Relaxed structures from a DFT study of Ge (Fd-3m) with N on 0.463% of the Ge sites (2.0×10²⁰ cm⁻³); periodic array of neutral dopants, at the undoped r2SCAN lattice

They can include metastable forms, forms that only their symmetry keeps from distorting, and reference structures, such as a clean host or a free molecule. Many lattices were held, and may come from another functional.

A doped cell (215 Ge and 1 N atoms), relaxed in r2SCAN on the undoped crystal's lattice:
216
Lattice="17.0294 0 0 0 17.0294 0 0 0 17.0294" pbc="T T T"
Ge 0.642 0.724 0.642
Ge 12.13 0.695 0.642
Ge 14.915 3.48 0.642
Ge 14.887 14.969 0.642
Ge 6.386 0.71 0.708
Ge 3.549 3.549 0.711
Ge 9.235 3.541 0.703
Ge 0.711 6.387 0.711
Ge 6.388 6.384 0.707
Ge 12.069 6.375 0.703
Ge 3.546 9.227 0.707
Ge 9.226 9.222 0.707
Ge 14.901 9.224 0.708
Ge 0.703 12.074 0.703
Ge 6.384 12.064 0.707
Ge 12.061 12.061 0.711
Ge 3.537 14.907 0.703
Ge 9.223 14.899 0.711
Ge 4.965 2.128 2.127
Ge 10.69 2.125 2.082
Ge 16.323 2.132 2.127
Ge 13.486 4.92 2.082
Ge 2.129 4.968 2.129
Ge 7.811 4.963 2.124
Ge 4.967 7.806 2.127
Ge 10.648 7.8 2.124
Ge 16.319 7.804 2.127
Ge 2.124 10.649 2.124
Ge 7.805 10.643 2.127
Ge 13.483 10.645 2.127
Ge 4.961 13.486 2.124
Ge 10.643 13.481 2.129
Ge 16.316 13.528 2.082
Ge 2.082 16.324 2.082
Ge 7.807 16.321 2.127
Ge 13.478 16.317 2.127
Ge 3.521 0.709 3.521
Ge 9.251 0.71 3.521
Ge 14.901 0.71 3.541
Ge 0.711 3.549 3.549
Ge 6.388 3.545 3.546
Ge 12.069 3.541 3.537
Ge 3.548 6.386 3.548
Ge 9.226 6.384 3.546
Ge 14.901 6.36 3.521
Ge 0.707 9.227 3.546
Ge 6.386 9.224 3.547
Ge 12.066 9.222 3.546
Ge 3.546 12.064 3.546
Ge 9.224 12.062 3.548
Ge 14.901 12.089 3.521
Ge 0.703 14.907 3.537
Ge 6.384 14.904 3.546
Ge 12.061 14.899 3.549
Ge 2.127 2.128 4.965
Ge 7.817 2.125 4.955
Ge 13.484 2.126 4.964
Ge 4.967 4.965 4.967
Ge 10.648 4.963 4.961
Ge 16.319 4.965 4.965
Ge 2.127 7.806 4.967
Ge 7.806 7.805 4.966
Ge 13.485 7.793 4.955
Ge 4.966 10.644 4.966
Ge 10.645 10.643 4.967
Ge 16.316 10.656 4.955
Ge 2.124 13.486 4.961
Ge 7.805 13.484 4.967
Ge 13.483 13.483 4.965
Ge 4.955 16.324 4.955
Ge 10.645 16.321 4.965
Ge 16.317 16.322 4.964
Ge 0.708 0.71 6.386
Ge 6.386 0.71 6.386
Ge 12.064 0.71 6.386
Ge 3.546 3.545 6.388
Ge 9.226 3.545 6.384
Ge 14.901 3.546 6.386
Ge 0.707 6.384 6.388
Ge 6.386 6.385 6.386
Ge 12.066 6.384 6.384
Ge 3.547 9.224 6.386
Ge 9.225 9.224 6.386
Ge 14.901 9.224 6.386
Ge 0.707 12.064 6.384
Ge 6.386 12.063 6.386
Ge 12.066 12.064 6.388
Ge 3.546 14.904 6.384
Ge 9.226 14.904 6.388
Ge 14.901 14.902 6.386
Ge 4.955 2.125 7.817
Ge 10.645 2.128 7.807
Ge 16.317 2.126 7.808
Ge 2.124 4.963 7.811
Ge 7.805 4.965 7.805
Ge 13.483 4.965 7.807
Ge 4.966 7.805 7.806
Ge 10.645 7.806 7.805
Ge 16.316 7.793 7.817
Ge 2.127 10.643 7.805
Ge 7.806 10.644 7.806
Ge 13.485 10.656 7.817
Ge 4.967 13.484 7.805
Ge 10.648 13.486 7.811
Ge 16.319 13.483 7.807
Ge 2.127 16.321 7.807
Ge 7.817 16.324 7.817
Ge 13.484 16.322 7.808
Ge 14.901 0.71 9.231
Ge 0.703 3.541 9.235
Ge 6.384 3.545 9.226
Ge 12.061 3.549 9.223
Ge 3.546 6.384 9.226
Ge 9.224 6.386 9.224
Ge 0.707 9.222 9.226
Ge 6.386 9.224 9.225
Ge 12.066 9.227 9.226
Ge 3.548 12.062 9.224
Ge 9.226 12.064 9.226
Ge 0.711 14.899 9.223
Ge 6.388 14.904 9.226
Ge 12.069 14.907 9.235
Ge 3.521 0.71 9.251
Ge 9.251 0.709 9.251
Ge 14.901 6.36 9.251
Ge 14.901 12.089 9.251
Ge 7.807 2.128 10.645
Ge 13.478 2.132 10.645
Ge 4.961 4.963 10.648
Ge 10.643 4.968 10.643
Ge 2.124 7.8 10.648
Ge 7.805 7.806 10.645
Ge 13.483 7.804 10.645
Ge 4.967 10.643 10.645
Ge 10.648 10.649 10.648
Ge 16.319 10.645 10.645
Ge 2.129 13.481 10.643
Ge 7.811 13.486 10.648
Ge 4.965 16.321 10.645
Ge 16.323 16.317 10.645
Ge 2.082 2.125 10.69
Ge 16.316 4.92 10.69
Ge 13.486 13.528 10.69
Ge 10.69 16.324 10.69
Ge 0.642 0.695 12.13
Ge 6.386 0.71 12.064
Ge 12.13 0.724 12.13
Ge 3.537 3.541 12.069
Ge 9.223 3.549 12.061
Ge 14.887 3.48 12.13
Ge 0.703 6.375 12.069
Ge 6.384 6.384 12.066
Ge 12.061 6.387 12.061
Ge 3.546 9.222 12.066
Ge 9.226 9.227 12.066
Ge 14.901 9.224 12.064
Ge 0.711 12.061 12.061
Ge 6.388 12.064 12.066
Ge 12.069 12.074 12.069
Ge 3.549 14.899 12.061
Ge 9.235 14.907 12.069
Ge 14.915 14.969 12.13
Ge 4.964 2.126 13.484
Ge 10.645 2.132 13.478
Ge 2.082 4.92 13.486
Ge 7.807 4.965 13.483
Ge 13.478 4.965 13.478
Ge 4.955 7.793 13.485
Ge 10.645 7.804 13.483
Ge 16.317 7.803 13.484
Ge 2.127 10.645 13.483
Ge 13.484 10.646 13.484
Ge 7.817 10.656 13.485
Ge 4.965 13.483 13.483
Ge 10.69 13.528 13.486
Ge 16.323 13.483 13.478
Ge 2.127 16.317 13.478
Ge 7.808 16.322 13.484
Ge 16.135 1.943 13.667
Ge 13.667 16.505 13.667
Ge 3.541 0.71 14.901
Ge 9.231 0.71 14.901
N 14.901 0.71 14.901
Ge 0.642 3.48 14.915
Ge 6.386 3.546 14.901
Ge 12.13 3.48 14.887
Ge 3.521 6.36 14.901
Ge 9.251 6.36 14.901
Ge 14.901 6.379 14.901
Ge 0.708 9.224 14.901
Ge 6.386 9.224 14.901
Ge 12.064 9.224 14.901
Ge 3.521 12.089 14.901
Ge 9.251 12.089 14.901
Ge 14.901 12.069 14.901
Ge 6.386 14.902 14.901
Ge 0.642 14.969 14.887
Ge 12.13 14.969 14.915
Ge 13.667 1.943 16.135
Ge 16.135 16.505 16.135
Ge 2.127 2.132 16.323
Ge 7.808 2.126 16.317
Ge 10.69 4.92 16.316
Ge 4.965 4.965 16.319
Ge 16.323 4.965 16.323
Ge 2.127 7.804 16.319
Ge 7.817 7.793 16.316
Ge 13.484 7.803 16.317
Ge 10.645 10.645 16.319
Ge 16.317 10.646 16.317
Ge 4.955 10.656 16.316
Ge 2.082 13.528 16.316
Ge 7.807 13.483 16.319
Ge 13.478 13.483 16.323
Ge 4.964 16.322 16.317
Ge 10.645 16.317 16.323
